Relaxed structures: Hf4Cr2CN5

One point defect at a time was put into Hf4Cr2CN5: C vacancy; Hf-on-Cr antisite; Hf vacancy (next to 3 C and 3 N). The perfect cell has 48 atoms. Its lattice was held, and the atoms relaxed.

Hf4Cr2CN5 (P-3m1), spin-polarized, relaxed in r2SCAN:
{"group": "P-3m1", "cell": {"a": 3.164, "c": 15.159}, "sites": [["C", "1a", 0, 0, 0], ["Cr", "2d", "1/3", "2/3", 0.4245], ["Hf", "2c", 0, 0, 0.2651], ["Hf", "2d", "1/3", "2/3", 0.914], ["N", "1b", 0, 0, 0.5], ["N", "2d", "1/3", "2/3", 0.1795], ["N", "2d", "1/3", "2/3", 0.6533]]}

A neutral C vacancy in Hf4Cr2CN5 (P-3m1), 48-atom cell, spin-polarized, relaxed in r2SCAN:
{"group": "P-3m1", "cell": {"a": 6.329, "c": 15.159}, "sites": [["C", "3e", 0, 0.5, 0], ["Cr", "2d", "1/3", "2/3", 0.5753], ["Cr", "6i", 0.1666, 0.3332, 0.4245], ["Hf", "2c", 0, 0, 0.264], ["Hf", "2d", "1/3", "2/3", 0.0849], ["Hf", "6i", 0.0005, 0.5002, 0.2637], ["Hf", "6i", 0.1694, 0.3387, 0.9113], ["N", "1b", 0, 0, 0.5], ["N", "2d", "1/3", "2/3", 0.3467], ["N", "2d", "1/3", "2/3", 0.8228], ["N", "3f", 0, 0.5, 0.5], ["N", "6i", 0.1663, 0.3326, 0.6533], ["N", "6i", 0.1676, 0.3351, 0.1799]]}

A neutral C vacancy in Hf4Cr2CN5 (P-3m1), 48-atom cell, spin-polarized, relaxed in PBEsol:
{"group": "P-3m1", "cell": {"a": 6.294, "c": 14.814}, "sites": [["C", "3e", 0, 0.5, 0], ["Cr", "2d", "1/3", "2/3", 0.5759], ["Cr", "6i", 0.1664, 0.3328, 0.4245], ["Hf", "2c", 0, 0, 0.2703], ["Hf", "2d", "1/3", "2/3", 0.0869], ["Hf", "6i", 0.0006, 0.5003, 0.2696], ["Hf", "6i", 0.1691, 0.3383, 0.9099], ["N", "1b", 0, 0, 0.5], ["N", "2d", "1/3", "2/3", 0.3539], ["N", "2d", "1/3", "2/3", 0.8207], ["N", "3f", 0, 0.5, 0.5], ["N", "6i", 0.1666, 0.3331, 0.6461], ["N", "6i", 0.167, 0.334, 0.1821]]}

A neutral Hf-on-Cr antisite in Hf4Cr2CN5 (P-3m1), 48-atom cell, spin-polarized, relaxed in r2SCAN:
{"group": "P3m1", "cell": {"a": 6.329, "c": 15.159}, "sites": [["C", "1c", "2/3", "1/3", 0.0009], ["C", "3d", 0.1666, 0.3332, 0.001], ["Cr", "1b", "1/3", "2/3", 0.4222], ["Cr", "3d", 0.3401, 0.17, 0.4214], ["Cr", "3d", 0.5012, 0.0023, 0.5759], ["Hf", "1a", 0, 0, 0.0865], ["Hf", "1a", 0, 0, 0.5681], ["Hf", "1b", "1/3", "2/3", 0.9151], ["Hf", "1c", "2/3", "1/3", 0.263], ["Hf", "1c", "2/3", "1/3", 0.7377], ["Hf", "3d", 0.0002, 0.5001, 0.0866], ["Hf", "3d", 0.1664, 0.3329, 0.2644], ["Hf", "3d", 0.168, 0.336, 0.7389], ["Hf", "3d", 0.3334, 0.1667, 0.915], ["N", "1a", 0, 0, 0.3449], ["N", "1a", 0, 0, 0.8227], ["N", "1b", "1/3", "2/3", 0.179], ["N", "1b", "1/3", "2/3", 0.6561], ["N", "1c", "2/3", "1/3", 0.499], ["N", "3d", 0.1727, 0.3453, 0.4963], ["N", "3d", 0.3327, 0.1663, 0.179], ["N", "3d", 0.3347, 0.1673, 0.6544], ["N", "3d", 0.5, 0.0001, 0.8228], ["N", "3d", 0.5007, 0.0013, 0.346]]}

A neutral Hf-on-Cr antisite in Hf4Cr2CN5 (P-3m1), 48-atom cell, spin-polarized, relaxed in PBEsol:
{"group": "P3m1", "cell": {"a": 6.294, "c": 14.814}, "sites": [["C", "1c", "2/3", "1/3", 0.0012], ["C", "3d", 0.1666, 0.3333, 0.0012], ["Cr", "1b", "1/3", "2/3", 0.4211], ["Cr", "3d", 0.3433, 0.1716, 0.4185], ["Cr", "3d", 0.5009, 0.0017, 0.578], ["Hf", "1a", 0, 0, 0.0877], ["Hf", "1a", 0, 0, 0.56], ["Hf", "1b", "1/3", "2/3", 0.9144], ["Hf", "1c", "2/3", "1/3", 0.2691], ["Hf", "1c", "2/3", "1/3", 0.7317], ["Hf", "3d", 0.1662, 0.3325, 0.2705], ["Hf", "3d", 0.1683, 0.3366, 0.7333], ["Hf", "3d", 0.3336, 0.1668, 0.9137], ["Hf", "3d", 0.5, 0.0001, 0.0881], ["N", "1a", 0, 0, 0.3559], ["N", "1a", 0, 0, 0.8199], ["N", "1b", "1/3", "2/3", 0.1819], ["N", "1b", "1/3", "2/3", 0.6478], ["N", "1c", "2/3", "1/3", 0.5011], ["N", "3d", 0.0007, 0.5004, 0.8204], ["N", "3d", 0.1767, 0.3535, 0.4959], ["N", "3d", 0.3321, 0.166, 0.1814], ["N", "3d", 0.3339, 0.167, 0.6495], ["N", "3d", 0.501, 0.0021, 0.3522]]}

A neutral Hf vacancy (next to 3 C and 3 N) in Hf4Cr2CN5 (P-3m1), 48-atom cell, spin-polarized, relaxed in r2SCAN:
{"group": "P3m1", "cell": {"a": 6.329, "c": 15.159}, "sites": [["C", "1c", "2/3", "1/3", 0.0009], ["C", "3d", 0.171, 0.3419, 0.9973], ["Cr", "1a", 0, 0, 0.5766], ["Cr", "1b", "1/3", "2/3", 0.4234], ["Cr", "3d", 0.3315, 0.1658, 0.4243], ["Cr", "3d", 0.5002, 0.0004, 0.5757], ["Hf", "1b", "1/3", "2/3", 0.9127], ["Hf", "1c", "2/3", "1/3", 0.2687], ["Hf", "1c", "2/3", "1/3", 0.7352], ["Hf", "3d", 0.0009, 0.5004, 0.0853], ["Hf", "3d", 0.1638, 0.3276, 0.2592], ["Hf", "3d", 0.1663, 0.3325, 0.735], ["Hf", "3d", 0.3274, 0.1637, 0.9181], ["N", "1a", 0, 0, 0.3448], ["N", "1a", 0, 0, 0.8208], ["N", "1b", "1/3", "2/3", 0.1776], ["N", "1b", "1/3", "2/3", 0.6534], ["N", "1c", "2/3", "1/3", 0.4997], ["N", "3d", 0.0061, 0.5031, 0.3471], ["N", "3d", 0.1659, 0.3317, 0.5001], ["N", "3d", 0.3335, 0.1667, 0.6529], ["N", "3d", 0.3474, 0.1737, 0.1848], ["N", "3d", 0.5004, 0.0008, 0.8197]]}

A neutral Hf vacancy (next to 3 C and 3 N) in Hf4Cr2CN5 (P-3m1), 48-atom cell, spin-polarized, relaxed in PBEsol:
{"group": "P3m1", "cell": {"a": 6.294, "c": 14.814}, "sites": [["C", "1c", "2/3", "1/3", 0.0004], ["C", "3d", 0.1703, 0.3405, 0.9973], ["Cr", "1a", 0, 0, 0.5784], ["Cr", "1b", "1/3", "2/3", 0.4257], ["Cr", "3d", 0.3312, 0.1656, 0.4263], ["Cr", "3d", 0.5001, 0.0002, 0.5777], ["Hf", "1b", "1/3", "2/3", 0.9107], ["Hf", "1c", "2/3", "1/3", 0.2733], ["Hf", "1c", "2/3", "1/3", 0.7296], ["Hf", "3d", 0.0002, 0.5001, 0.0876], ["Hf", "3d", 0.164, 0.3281, 0.264], ["Hf", "3d", 0.1662, 0.3323, 0.7292], ["Hf", "3d", 0.3283, 0.1641, 0.9158], ["N", "1a", 0, 0, 0.3514], ["N", "1a", 0, 0, 0.8188], ["N", "1b", "1/3", "2/3", 0.1797], ["N", "1b", "1/3", "2/3", 0.6455], ["N", "1c", "2/3", "1/3", 0.4992], ["N", "3d", 0.0059, 0.5029, 0.3526], ["N", "3d", 0.1658, 0.3316, 0.4998], ["N", "3d", 0.3344, 0.1672, 0.6457], ["N", "3d", 0.3466, 0.1733, 0.186], ["N", "3d", 0.5002, 0.0004, 0.8179]]}
